Relaxed structures: Sc2PSe

In Sc2PSe, a fraction x of the Se atoms was replaced by S. Every composition used one cell of 16 atoms with 4 of these sites, and the atoms and the lattice relaxed.

Sc8P4Se3S (Fmm2), relaxed in PBEsol:
{"group": "Fmm2", "cell": {"a": 7.464, "b": 10.558, "c": 15.093}, "sites": [["P", "4a", 0, 0, 0.1865], ["P", "4a", 0, 0, 0.69], ["P", "8b", 0.25, 0.25, 0.3118], ["S", "4a", 0, 0, 0.4394], ["Sc", "8c", 0, 0.2435, 0.4262], ["Sc", "8c", 0, 0.2497, 0.1944], ["Sc", "8d", 0.2443, 0, 0.5719], ["Sc", "8d", 0.2451, 0, 0.3078], ["Se", "4a", 0, 0, 0.94], ["Se", "8b", 0.25, 0.25, 0.0599]]}

Sc8P4Se3S (Fmm2), relaxed in HSE06:
{"group": "Fmm2", "cell": {"a": 7.53, "b": 10.638, "c": 15.253}, "sites": [["P", "4a", 0, 0, 0.1867], ["P", "4a", 0, 0, 0.6895], ["P", "8b", 0.25, 0.25, 0.312], ["S", "4a", 0, 0, 0.4398], ["Sc", "8c", 0, 0.2437, 0.4249], ["Sc", "8c", 0, 0.2497, 0.1953], ["Sc", "8d", 0.2453, 0, 0.5734], ["Sc", "8d", 0.2456, 0, 0.3068], ["Se", "4a", 0, 0, 0.9403], ["Se", "8b", 0.25, 0.25, 0.0594]]}

Sc4P2SeS (C2/c), relaxed in PBEsol:
{"group": "C2/c", "cell": {"a": 7.434, "b": 14.964, "c": 6.428, "beta": 125.23}, "sites": [["P", "4e", 0, 0.1858, 0.25], ["P", "4e", 0, 0.3105, 0.75], ["S", "4e", 0, 0.4394, 0.25], ["Sc", "8f", 0.2379, 0.4295, 0.7375], ["Sc", "8f", 0.2451, 0.3078, 0.2505], ["Se", "4e", 0, 0.0603, 0.75]]}

Sc4P2SeS (C2/c), relaxed in HSE06:
{"group": "C2/c", "cell": {"a": 7.498, "b": 15.128, "c": 6.481, "beta": 125.27}, "sites": [["P", "4e", 0, 0.186, 0.25], ["P", "4e", 0, 0.311, 0.75], ["S", "4e", 0, 0.4399, 0.25], ["Sc", "8f", 0.2389, 0.4279, 0.7377], ["Sc", "8f", 0.2457, 0.3067, 0.2505], ["Se", "4e", 0, 0.0598, 0.75]]}

Sc8P4SeS3 (Fmm2), relaxed in PBEsol:
{"group": "Fmm2", "cell": {"a": 7.395, "b": 10.448, "c": 14.857}, "sites": [["P", "4a", 0, 0, 0.3147], ["P", "4a", 0, 0, 0.8108], ["P", "8b", 0.25, 0.25, 0.1872], ["S", "4a", 0, 0, 0.0607], ["S", "8b", 0.25, 0.25, 0.4392], ["Sc", "8c", 0, 0.2437, 0.0673], ["Sc", "8c", 0, 0.2498, 0.3101], ["Sc", "8d", 0.2439, 0, 0.9305], ["Sc", "8d", 0.2445, 0, 0.1923], ["Se", "4a", 0, 0, 0.5606]]}

Sc8P4SeS3 (Fmm2), relaxed in HSE06:
{"group": "Fmm2", "cell": {"a": 7.46, "b": 10.529, "c": 15.017}, "sites": [["P", "4a", 0, 0, 0.3145], ["P", "4a", 0, 0, 0.8113], ["P", "8b", 0.25, 0.25, 0.1871], ["S", "4a", 0, 0, 0.06], ["S", "8b", 0.25, 0.25, 0.4397], ["Sc", "8c", 0, 0.2439, 0.0692], ["Sc", "8c", 0, 0.2498, 0.3089], ["Sc", "8d", 0.2447, 0, 0.9289], ["Sc", "8d", 0.2451, 0, 0.1934], ["Se", "4a", 0, 0, 0.5599]]}

Sc2PS (Pmmn), relaxed in r2SCAN:
{"group": "Pmmn", "origin": 2, "cell": {"a": 3.722, "b": 5.257, "c": 7.478}, "sites": [["P", "2b", 0.25, 0.75, 0.8735], ["S", "2b", 0.25, 0.75, 0.3791], ["Sc", "2a", 0.25, 0.25, 0.3644], ["Sc", "2a", 0.25, 0.25, 0.8817]]}

Sc2PS (Pmmn), relaxed in PBEsol:
{"group": "Pmmn", "origin": 2, "cell": {"a": 3.677, "b": 5.195, "c": 7.377}, "sites": [["P", "2b", 0.25, 0.75, 0.8739], ["S", "2b", 0.25, 0.75, 0.3783], ["Sc", "2a", 0.25, 0.25, 0.3671], ["Sc", "2a", 0.25, 0.25, 0.8796]]}

Sc2PS (Pmmn), relaxed in HSE06:
{"group": "Pmmn", "origin": 2, "cell": {"a": 3.711, "b": 5.236, "c": 7.454}, "sites": [["P", "2b", 0.25, 0.75, 0.8735], ["S", "2b", 0.25, 0.75, 0.3796], ["Sc", "2a", 0.25, 0.25, 0.3635], ["Sc", "2a", 0.25, 0.25, 0.8822]]}
